Relaxed structures: Zn2SSe

Superlattices of Zn2SSe and Zn2STe were built with (001) interfaces. Each has n planes of Se and then n of Te, and n was varied. Each stands free: its atoms and lattice relaxed, so the two kinds of layer share one in-plane lattice. The two pure crystals are given unstrained, in the same structure.

Zn2SSe (I-42d), relaxed in PBEsol (Quantum ESPRESSO):
{"group": "I-42d", "cell": {"a": 5.49, "c": 10.968}, "sites": [["S", "4b", 0, 0, 0.5], ["Se", "4a", 0, 0, 0], ["Zn", "8d", 0.2331, 0.75, 0.625]]}

Zn2SSe (I-42d), relaxed in optB86b-vdW (VASP):
{"group": "I-42d", "cell": {"a": 5.55, "c": 11.088}, "sites": [["S", "4b", 0, 0, 0.5], ["Se", "4a", 0, 0, 0], ["Zn", "8d", 0.2331, 0.75, 0.625]]}

Zn4S2TeSe (I-4), 1 + 1 superlattice, relaxed in HSE06 (VASP):
{"group": "I-4", "cell": {"a": 5.677, "c": 11.31}, "sites": [["S", "2b", 0, 0, 0.5], ["S", "2c", 0, 0.5, 0.25], ["Se", "2a", 0, 0, 0], ["Te", "2d", 0, 0.5, 0.75], ["Zn", "8g", 0.2225, 0.7391, 0.3794]]}

Zn4S2TeSe (I-4), 1 + 1 superlattice, relaxed in PBEsol (Quantum ESPRESSO):
{"group": "I-4", "cell": {"a": 5.604, "c": 11.161}, "sites": [["S", "2b", 0, 0, 0.5], ["S", "2c", 0, 0.5, 0.25], ["Se", "2a", 0, 0, 0], ["Te", "2d", 0, 0.5, 0.75], ["Zn", "8g", 0.221, 0.7385, 0.3797]]}

Zn4S2TeSe (I-4), 1 + 1 superlattice, relaxed in r2SCAN (VASP):
{"group": "I-4", "cell": {"a": 5.641, "c": 11.251}, "sites": [["S", "2b", 0, 0, 0.5], ["S", "2c", 0, 0.5, 0.25], ["Se", "2a", 0, 0, 0], ["Te", "2d", 0, 0.5, 0.75], ["Zn", "8g", 0.2219, 0.7388, 0.3795]]}

Zn4S2TeSe (I-4), 1 + 1 superlattice, relaxed in optB86b-vdW (VASP):
{"group": "I-4", "cell": {"a": 5.664, "c": 11.281}, "sites": [["S", "2b", 0, 0, 0.5], ["S", "2c", 0, 0.5, 0.25], ["Se", "2a", 0, 0, 0], ["Te", "2d", 0, 0.5, 0.75], ["Zn", "8g", 0.2216, 0.7391, 0.3794]]}

Zn4S2TeSe (P2221), 2 + 2 superlattice, relaxed in PBEsol (Quantum ESPRESSO):
{"group": "P222_1", "cell": {"a": 5.6, "b": 11.164, "c": 5.608}, "sites": [["S", "2c", 0, 0.3691, 0.75], ["S", "2d", 0.5, 0.1192, 0.75], ["Se", "2c", 0, 0.1205, 0.25], ["Te", "2d", 0.5, 0.3711, 0.25], ["Zn", "2a", 0.268, 0, 0.5], ["Zn", "2b", 0.2083, 0.5, 0.5], ["Zn", "4e", 0.2427, 0.24, 0.9711]]}

Zn4S2TeSe (P2221), 2 + 2 superlattice, relaxed in r2SCAN (VASP):
{"group": "P222_1", "cell": {"a": 5.639, "b": 11.237, "c": 5.647}, "sites": [["S", "2c", 0, 0.3691, 0.75], ["S", "2d", 0.5, 0.1195, 0.75], ["Se", "2c", 0, 0.12, 0.25], ["Te", "2d", 0.5, 0.3708, 0.25], ["Zn", "2a", 0.2689, 0, 0.5], ["Zn", "2b", 0.2095, 0.5, 0.5], ["Zn", "4e", 0.2426, 0.2401, 0.9724]]}
